Relaxed structures: GdRu2B2

Films of GdRu2B2 with (010) faces were cut to different thicknesses. Each has the bulk's composition, and bare surfaces. The in-plane lattice was held at the bulk's, and all atoms relaxed.

GdRu2B2 (Fddd), spin-polarized, relaxed in PBEsol (our DFT code):
{"group": "Fddd", "origin": 2, "cell": {"a": 6.547, "b": 8.886, "c": 9.723}, "sites": [["B", "16f", 0.125, 0.3125, 0.125], ["Gd", "8b", 0.125, 0.125, 0.625], ["Ru", "16g", 0.125, 0.125, 0.2627]]}

GdRu2B2 (Fddd), spin-polarized, relaxed in r2SCAN (VASP):
{"group": "Fddd", "origin": 2, "cell": {"a": 6.588, "b": 8.955, "c": 9.788}, "sites": [["B", "16f", 0.125, 0.3119, 0.125], ["Gd", "8b", 0.125, 0.125, 0.625], ["Ru", "16g", 0.125, 0.125, 0.263]]}

The (010) surface of GdRu2B2 (Fddd), 4.4 Å film, spin-polarized, relaxed in PBEsol (our DFT code):
10
Lattice="5.8605 0.0002 0 -2.2032 5.4307 0 0 0 16.3316" pbc="T T F"
B 0 0 6.798
Gd -1.102 2.715 6.945
Ru 1.804 0.656 7.209
Ru 1.853 4.775 7.209
B 1.829 2.715 7.409
B 2.93 0 8.922
Ru 2.955 2.06 9.123
Ru 0.703 3.371 9.123
Gd 0 0 9.387
B -1.102 2.715 9.534

The (010) surface of GdRu2B2 (Fddd), 4.4 Å film, spin-polarized, relaxed in r2SCAN (VASP):
10
Lattice="5.8984 0.0004 0 -2.2171 5.4658 0 0 0 16.3316" pbc="T T F"
B 0 0 6.795
Gd -1.109 2.733 6.93
Ru 1.808 0.668 7.2
Ru 1.873 4.798 7.2
B 1.841 2.733 7.422
B 2.949 0 8.909
Ru 2.981 2.065 9.132
Ru 0.7 3.401 9.132
Gd 0 0 9.401
B -1.109 2.733 9.537

The (010) surface of GdRu2B2 (Fddd), 6.7 Å film, spin-polarized, relaxed in PBEsol (our DFT code):
15
Lattice="5.8605 0.0002 0 -2.2032 5.4307 0 0 0 18.553" pbc="T T F"
B 0 0 6.704
Ru 1.821 0.705 7.096
Gd -1.102 2.715 7.057
Ru 1.837 4.726 7.096
B 1.829 2.715 7.558
B 2.93 0 8.751
Gd 0 0 9.276
Ru 2.925 1.977 9.276
Ru 0.732 3.454 9.276
B -1.102 2.715 9.802
B 1.829 2.715 10.995
Gd 2.93 0 11.496
Ru -0.031 1.952 11.457
Ru 3.689 3.479 11.457
B 0 0 11.849

The (010) surface of GdRu2B2 (Fddd), 6.7 Å film, spin-polarized, relaxed in r2SCAN (VASP):
15
Lattice="5.8984 0.0004 0 -2.2171 5.4658 0 0 0 18.553" pbc="T T F"
B 0 0 6.689
Gd -1.109 2.733 7.037
Ru 1.826 0.714 7.083
Ru 1.855 4.752 7.083
B 1.841 2.733 7.553
B 2.949 0 8.739
Gd 0 0 9.276
Ru 2.948 1.987 9.276
Ru 0.733 3.479 9.276
B -1.109 2.733 9.814
B 1.841 2.733 11
Gd 2.949 0 11.516
Ru -0.025 1.961 11.47
Ru 3.706 3.506 11.47
B 0 0 11.864

The (010) surface of GdRu2B2 (Fddd), 8.9 Å film, spin-polarized, relaxed in PBEsol (our DFT code):
20
Lattice="5.8605 0.0002 0 -2.2032 5.4307 0 0 0 20.7743" pbc="T T F"
B 0 0 6.74
Ru 1.811 0.704 7.099
Gd -1.102 2.715 7.1
Ru 1.846 4.727 7.099
B 1.829 2.715 7.503
B 2.93 0 8.732
Ru 2.948 2.004 9.224
Ru 0.709 3.427 9.224
Gd 0 0 9.313
B -1.102 2.715 9.856
B 1.829 2.715 10.919
Gd 2.93 0 11.461
Ru 0.018 2.004 11.551
Ru 3.639 3.427 11.551
B 0 0 12.042
B -1.102 2.715 13.272
Ru 4.742 0.704 13.675
Gd 1.829 2.715 13.674
Ru -1.084 4.727 13.675
B 2.93 0 14.034

The (010) surface of GdRu2B2 (Fddd), 8.9 Å film, spin-polarized, relaxed in r2SCAN (VASP):
20
Lattice="5.8984 0.0004 0 -2.2171 5.4658 0 0 0 20.7743" pbc="T T F"
B 0 0 6.713
Ru 1.815 0.716 7.071
Gd -1.109 2.733 7.069
Ru 1.866 4.75 7.071
B 1.841 2.733 7.493
B 2.949 0 8.702
Ru 2.969 2.012 9.217
Ru 0.712 3.455 9.217
Gd 0 0 9.303
B -1.109 2.733 9.851
B 1.841 2.733 10.923
Gd 2.949 0 11.472
Ru 0.02 2.011 11.557
Ru 3.661 3.455 11.557
B 0 0 12.072
B -1.109 2.733 13.281
Ru 4.764 0.716 13.703
Gd 1.841 2.733 13.705
Ru -1.083 4.75 13.703
B 2.949 0 14.062
